Relaxed structures: ScGaN2

One point defect at a time was put into ScGaN2: Sc vacancy; O interstitial. The perfect cell has 28 atoms. Its lattice was held, and the atoms relaxed.

A neutral O interstitial in ScGaN2 (R-3m), 28-atom cell, relaxed in PBE (VASP):
29
Lattice="4.7129 -0.907 -4.9832 -3.1419 -3.628 -4.9832 -1.571 4.535 -4.9832" pbc="T T T"
N 0.065 -0.067 -11.228
Sc 1.641 0.98 -10.098
Sc -0.039 -1.84 -10.047
Sc -4.667 0.898 -9.973
Sc -1.547 0.855 -9.94
O 1.639 -1.777 -8.798
N -0.028 -3.754 -8.685
N -1.509 -0.966 -8.691
N -3.068 1.688 -8.697
N -0.02 1.829 -8.7
N 3.175 1.849 -8.707
N 1.578 -0.395 -8.488
Ga -1.587 2.747 -7.567
Ga -1.531 -2.803 -7.529
Ga -3.112 -0.063 -7.537
Ga 3.238 0.027 -7.476
Ga -0.054 0.071 -7.478
Ga 1.503 2.643 -7.538
Ga 1.512 -2.991 -7.353
N -3.111 -1.858 -6.374
N 0.044 -1.91 -6.309
N 3.157 -1.808 -6.331
N -1.553 0.854 -6.28
N 0.002 3.599 -6.302
N 1.567 0.956 -6.199
Sc -1.468 -0.991 -5.13
Sc 1.603 -0.916 -5.052
Sc 0.008 1.799 -4.986
N -0.034 -0.045 -3.763
